Relaxed structures: Pd8Al

Hydrostatic pressure was applied to Pd8Al. The atoms and the lattice relaxed at each pressure.

Pd8Al (I4/mmm), relaxed in mBEEF (VASP):
{"group": "I4/mmm", "cell": {"a": 8.226, "c": 3.851}, "sites": [["Al", "2a", 0, 0, 0], ["Pd", "8h", 0.163, 0.163, 0.5], ["Pd", "8i", 0, 0.3292, 0]]}

Pd8Al (I4/mmm), at 1.5 GPa, relaxed in r2SCAN (VASP):
{"group": "I4/mmm", "cell": {"a": 8.257, "c": 3.865}, "sites": [["Al", "2a", 0, 0, 0], ["Pd", "8h", 0.1634, 0.1634, 0.5], ["Pd", "8i", 0, 0.3297, 0]]}

Pd8Al (I4/mmm), at 1.5 GPa, relaxed in PBEsol (VASP):
{"group": "I4/mmm", "cell": {"a": 8.177, "c": 3.842}, "sites": [["Al", "2a", 0, 0, 0], ["Pd", "8h", 0.1641, 0.1641, 0.5], ["Pd", "8i", 0, 0.3304, 0]]}

Pd8Al (I4/mmm), at 1.5 GPa, relaxed in mBEEF (VASP):
{"group": "I4/mmm", "cell": {"a": 8.204, "c": 3.84}, "sites": [["Al", "2a", 0, 0, 0], ["Pd", "8h", 0.1631, 0.1631, 0.5], ["Pd", "8i", 0, 0.3293, 0]]}

Pd8Al (I4/mmm), at 3 GPa, relaxed in r2SCAN (VASP):
{"group": "I4/mmm", "cell": {"a": 8.236, "c": 3.856}, "sites": [["Al", "2a", 0, 0, 0], ["Pd", "8h", 0.1634, 0.1634, 0.5], ["Pd", "8i", 0, 0.3298, 0]]}

Pd8Al (I4/mmm), at 3 GPa, relaxed in PBEsol (VASP):
{"group": "I4/mmm", "cell": {"a": 8.158, "c": 3.833}, "sites": [["Al", "2a", 0, 0, 0], ["Pd", "8h", 0.1641, 0.1641, 0.5], ["Pd", "8i", 0, 0.3304, 0]]}

Pd8Al (I4/mmm), at 3 GPa, relaxed in mBEEF (VASP):
{"group": "I4/mmm", "cell": {"a": 8.183, "c": 3.831}, "sites": [["Al", "2a", 0, 0, 0], ["Pd", "8h", 0.1632, 0.1632, 0.5], ["Pd", "8i", 0, 0.3294, 0]]}

Pd8Al (I4/mmm), at 6 GPa, relaxed in r2SCAN (VASP):
{"group": "I4/mmm", "cell": {"a": 8.195, "c": 3.838}, "sites": [["Al", "2a", 0, 0, 0], ["Pd", "8h", 0.1635, 0.1635, 0.5], ["Pd", "8i", 0, 0.3299, 0]]}

Pd8Al (I4/mmm), at 6 GPa, relaxed in PBEsol (VASP):
{"group": "I4/mmm", "cell": {"a": 8.121, "c": 3.816}, "sites": [["Al", "2a", 0, 0, 0], ["Pd", "8h", 0.1641, 0.1641, 0.5], ["Pd", "8i", 0, 0.3304, 0]]}

Pd8Al (I4/mmm), at 6 GPa, relaxed in mBEEF (VASP):
{"group": "I4/mmm", "cell": {"a": 8.143, "c": 3.812}, "sites": [["Al", "2a", 0, 0, 0], ["Pd", "8h", 0.1632, 0.1632, 0.5], ["Pd", "8i", 0, 0.3295, 0]]}
